Gd3Zr2AlSn3 (P63/mcm)

The starting structure is that of Zr5ZnSn3 (P63/mcm), with the Zr on one of its sites replaced by Gd, and Zn replaced by Al.

VASP relaxed the atoms and the lattice in PBE+U, with PBE PAW potentials (Al, Zr_sv, Sn_d, Gd), a 520 eV cutoff, Gaussian smearing of 0.1 eV, U = 6 eV on Gd f and 4×4×4 k-points along the computed cell's own vectors. The spins are collinear and spin–orbit coupling is left out, so no moment has an orbital part. An atom's moment is the part within a sphere round it, so the atoms' moments needn't add up to the cell's. In a test, a search of spin orders like the one below ended with antiparallel spins for three in four known antiferromagnets, and with parallel ones for seven in eight ferromagnets.

Computing times, on virtual CPUs of a shared Intel Xeon server
Method | k-points | Work | Runs | Total CPU time
PBE+U (VASP) | 4×4×4 | 1 cell of 18 atoms, relaxed | 4 | 17 h
A total includes any relaxation, mostly from another method's geometry, and further runs for band edges, spin states, other properties or references, whose cells and meshes can differ.

The PBE+U formation energy is against the pure elements, each relaxed by the same method, and has no fitted corrections. In a test on known compounds, such values lay typically 0.05 eV per atom from measured enthalpies, and over 0.18 in one case of ten. It doesn't show whether the crystal is stable against other compounds.

The crystal is hexagonal (P63/mcm). Its 18-atom cell in POSCAR format:
Gd3Zr2AlSn3
1.0
9.1753 0 0
-4.5877 7.946 0
0 0 6.2019
Al Zr Sn Gd
2 4 6 6
Direct
0 0 0.5
0 0 0
0.3333 0.6667 0.5
0.6667 0.3333 0.5
0.6667 0.3333 0
0.3333 0.6667 0
0.3846 0 0.25
0 0.3846 0.25
0.6154 0.6154 0.25
0.6154 0 0.75
0 0.6154 0.75
0.3846 0.3846 0.75
0.7242 0 0.25
0 0.7242 0.25
0.2758 0.2758 0.25
0.2758 0 0.75
0 0.2758 0.75
0.7242 0.7242 0.75

Spin moments in μB, in the same order of atoms:
PBE+U: 0.04 0.04 0.28 0.28 0.28 0.28 −0.03 −0.03 −0.03 −0.03 −0.03 −0.03 7.00 7.00 7.00 7.00 7.00 7.00

Property | Method and value
Net spin moment of the 18-atom cell | PBE+U gives 46.90 μB
Formation energy | PBE+U gives −0.537 eV/atom
Volume | PBE+U gives 25.12 Å³ per atom

In PBE+U the state given has parallel spins, and no gap or one of under 0.1 eV. Its spins started with sizes of 7 μB on Gd. The crystal was first relaxed from a start with parallel spins, and two other patterns of signs were then tried at that geometry. The first state is the one given. The nearest other had antiparallel spins that don't cancel, with a net moment of 31.68 μB for this cell, and lay 8 meV per atom of Gd above it. So small a difference leaves the true order open. The relaxation kept the symmetry of the atoms and their starting spins. Any distortions of under 0.02 Å were then averaged out.